Relaxed structures: SnS2

A uniaxial stress strained a sheet of SnS2 along a shortest lattice vector. Positive strain is tensile. The atoms and the rest of the lattice relaxed, so that the only stress is the imposed one.

A sheet of SnS2, +1% uniaxial strain along a shortest lattice vector, relaxed in PBEsol (GPAW):
3
Lattice="3.6772 0 0 -1.8386 3.1454 0 0 0 15.9564" pbc="T T F"
S 0 2.098 6.509
Sn 0 0 7.978
S 1.839 1.047 9.448

A sheet of SnS2, +2% uniaxial strain along a shortest lattice vector, relaxed in PBEsol (GPAW):
3
Lattice="3.7136 0 0 -1.8568 3.1376 0 0 0 15.9564" pbc="T T F"
S 0 2.094 6.513
Sn 0 0 7.978
S 1.857 1.043 9.443

A sheet of SnS2, +4% uniaxial strain along a shortest lattice vector, relaxed in PBEsol (GPAW):
3
Lattice="3.7864 0 0 -1.8932 3.1217 0 0 0 15.9564" pbc="T T F"
S 0 2.085 6.523
Sn 0 0 7.978
S 1.893 1.037 9.433

A sheet of SnS2, +4% uniaxial strain along a shortest lattice vector, other dimensions held, relaxed in PBEsol (GPAW):
3
Lattice="3.7864 0 0 -1.8932 3.153 0 0 0 15.9564" pbc="T T F"
S 0 2.103 6.53
Sn 0 0 7.978
S 1.893 1.05 9.427
